Relaxed structures: Mn2FeNi

In Mn2FeNi at 4 GPa, every Ni atom was replaced by Co, Ru or Pd. Each began in the structure of Mn2FeNi, and the atoms and the lattice relaxed at 4 GPa within its symmetry.

Mn2FeNi (Pmm2), at 4 GPa, relaxed in rev-vdW-DF2 (VASP):
{"group": "Pmm2", "cell": {"a": 2.451, "b": 3.89, "c": 4.276}, "sites": [["Fe", "1c", 0.5, 0, 0.5835], ["Mn", "1a", 0, 0, 0.0876], ["Mn", "1d", 0.5, 0.5, 0.9105], ["Ni", "1b", 0, 0.5, 0.4183]]}

Mn2FeNi (Pmm2), at 4 GPa, relaxed in r2SCAN+rVV10 (our DFT code):
{"group": "Pmm2", "cell": {"a": 2.435, "b": 3.867, "c": 4.253}, "sites": [["Fe", "1c", 0.5, 0, 0.5831], ["Mn", "1a", 0, 0, 0.0889], ["Mn", "1d", 0.5, 0.5, 0.9094], ["Ni", "1b", 0, 0.5, 0.4185]]}

Mn2FeNi (Pmm2), at 4 GPa, relaxed in OFR2 (VASP):
{"group": "Pmm2", "cell": {"a": 2.437, "b": 3.869, "c": 4.251}, "sites": [["Fe", "1c", 0.5, 0, 0.5829], ["Mn", "1a", 0, 0, 0.0884], ["Mn", "1d", 0.5, 0.5, 0.91], ["Ni", "1b", 0, 0.5, 0.4187]]}

Mn2FeCo (Pmm2), at 4 GPa, relaxed in r2SCAN (our DFT code):
{"group": "Pmm2", "cell": {"a": 2.431, "b": 3.867, "c": 4.245}, "sites": [["Co", "1b", 0, 0.5, 0.4205], ["Fe", "1c", 0.5, 0, 0.5813], ["Mn", "1a", 0, 0, 0.0882], ["Mn", "1d", 0.5, 0.5, 0.91]]}

Mn2FeCo (Pmm2), at 4 GPa, relaxed in PBEsol (our DFT code):
{"group": "Pmm2", "cell": {"a": 2.426, "b": 3.86, "c": 4.232}, "sites": [["Co", "1b", 0, 0.5, 0.4202], ["Fe", "1c", 0.5, 0, 0.5815], ["Mn", "1a", 0, 0, 0.0877], ["Mn", "1d", 0.5, 0.5, 0.9106]]}

Mn2FeCo (Pmm2), at 4 GPa, relaxed in rev-vdW-DF2 (VASP):
{"group": "Pmm2", "cell": {"a": 2.439, "b": 3.878, "c": 4.256}, "sites": [["Co", "1b", 0, 0.5, 0.4202], ["Fe", "1c", 0.5, 0, 0.5814], ["Mn", "1a", 0, 0, 0.0877], ["Mn", "1d", 0.5, 0.5, 0.9107]]}

Mn2FeCo (Pmm2), at 4 GPa, relaxed in r2SCAN+rVV10 (our DFT code):
{"group": "Pmm2", "cell": {"a": 2.425, "b": 3.858, "c": 4.234}, "sites": [["Co", "1b", 0, 0.5, 0.4204], ["Fe", "1c", 0.5, 0, 0.5814], ["Mn", "1a", 0, 0, 0.0882], ["Mn", "1d", 0.5, 0.5, 0.9101]]}

Mn2FeCo (Pmm2), at 4 GPa, relaxed in OFR2 (VASP):
{"group": "Pmm2", "cell": {"a": 2.426, "b": 3.858, "c": 4.231}, "sites": [["Co", "1b", 0, 0.5, 0.4205], ["Fe", "1c", 0.5, 0, 0.581], ["Mn", "1a", 0, 0, 0.088], ["Mn", "1d", 0.5, 0.5, 0.9104]]}

Mn2FeCo (Pmm2), at 4 GPa, relaxed in HSE06 (our DFT code):
{"group": "Pmm2", "cell": {"a": 2.414, "b": 3.822, "c": 4.219}, "sites": [["Co", "1b", 0, 0.5, 0.4207], ["Fe", "1c", 0.5, 0, 0.5829], ["Mn", "1a", 0, 0, 0.0874], ["Mn", "1d", 0.5, 0.5, 0.909]]}

Mn2FeRu (Pmm2), at 4 GPa, relaxed in r2SCAN (our DFT code):
{"group": "Pmm2", "cell": {"a": 2.544, "b": 3.973, "c": 4.349}, "sites": [["Fe", "1c", 0.5, 0, 0.5926], ["Mn", "1a", 0, 0, 0.0713], ["Mn", "1d", 0.5, 0.5, 0.917], ["Ru", "1b", 0, 0.5, 0.4191]]}

Mn2FeRu (Pmm2), at 4 GPa, relaxed in PBEsol (our DFT code):
{"group": "Pmm2", "cell": {"a": 2.533, "b": 3.964, "c": 4.339}, "sites": [["Fe", "1c", 0.5, 0, 0.5927], ["Mn", "1a", 0, 0, 0.0725], ["Mn", "1d", 0.5, 0.5, 0.9166], ["Ru", "1b", 0, 0.5, 0.4182]]}

Mn2FeRu (Pmm2), at 4 GPa, relaxed in rev-vdW-DF2 (VASP):
{"group": "Pmm2", "cell": {"a": 2.546, "b": 3.98, "c": 4.363}, "sites": [["Fe", "1c", 0.5, 0, 0.5931], ["Mn", "1a", 0, 0, 0.0726], ["Mn", "1d", 0.5, 0.5, 0.9166], ["Ru", "1b", 0, 0.5, 0.4178]]}

Mn2FeRu (Pmm2), at 4 GPa, relaxed in r2SCAN+rVV10 (our DFT code):
{"group": "Pmm2", "cell": {"a": 2.538, "b": 3.965, "c": 4.339}, "sites": [["Fe", "1c", 0.5, 0, 0.5924], ["Mn", "1a", 0, 0, 0.0714], ["Mn", "1d", 0.5, 0.5, 0.9171], ["Ru", "1b", 0, 0.5, 0.4191]]}

Mn2FeRu (Pmm2), at 4 GPa, relaxed in OFR2 (VASP):
{"group": "Pmm2", "cell": {"a": 2.537, "b": 3.965, "c": 4.341}, "sites": [["Fe", "1c", 0.5, 0, 0.5926], ["Mn", "1a", 0, 0, 0.0719], ["Mn", "1d", 0.5, 0.5, 0.9168], ["Ru", "1b", 0, 0.5, 0.4187]]}

Mn2FeRu (Pmm2), at 4 GPa, relaxed in HSE06 (our DFT code):
{"group": "Pmm2", "cell": {"a": 2.532, "b": 3.924, "c": 4.318}, "sites": [["Fe", "1c", 0.5, 0, 0.5925], ["Mn", "1a", 0, 0, 0.0643], ["Mn", "1d", 0.5, 0.5, 0.9214], ["Ru", "1b", 0, 0.5, 0.4218]]}

Mn2FePd (Pmm2), at 4 GPa, spin-polarized, relaxed in r2SCAN (our DFT code) (doubtful: the cells may be in different spin or electronic states, so their differences needn't come from the stated change):
{"group": "Pmm2", "cell": {"a": 2.741, "b": 4.452, "c": 4.631}, "sites": [["Fe", "1c", 0.5, 0, 0.6042], ["Mn", "1a", 0, 0, 0.0828], ["Mn", "1d", 0.5, 0.5, 0.9072], ["Pd", "1b", 0, 0.5, 0.4058]]}

Mn2FePd (Pmm2), at 4 GPa, spin-polarized, relaxed in PBEsol (our DFT code) (doubtful):
{"group": "Pmm2", "cell": {"a": 2.561, "b": 4.044, "c": 4.47}, "sites": [["Fe", "1c", 0.5, 0, 0.5976], ["Mn", "1a", 0, 0, 0.0717], ["Mn", "1d", 0.5, 0.5, 0.9133], ["Pd", "1b", 0, 0.5, 0.4174]]}

Mn2FePd (Pmm2), at 4 GPa, spin-polarized, relaxed in r2SCAN+rVV10 (our DFT code) (doubtful: the cells may be in different spin or electronic states, so their differences needn't come from the stated change):
{"group": "Pmm2", "cell": {"a": 2.729, "b": 4.436, "c": 4.614}, "sites": [["Fe", "1c", 0.5, 0, 0.6039], ["Mn", "1a", 0, 0, 0.0828], ["Mn", "1d", 0.5, 0.5, 0.9072], ["Pd", "1b", 0, 0.5, 0.406]]}

Mn2FePd (Pmm2), at 4 GPa, spin-polarized, relaxed in HSE06 (our DFT code) (doubtful: the cells may be in different spin or electronic states, so their differences needn't come from the stated change):
{"group": "Pmm2", "cell": {"a": 2.864, "b": 4.453, "c": 4.685}, "sites": [["Fe", "1c", 0.5, 0, 0.5964], ["Mn", "1a", 0, 0, 0.0825], ["Mn", "1d", 0.5, 0.5, 0.9081], ["Pd", "1b", 0, 0.5, 0.4131]]}
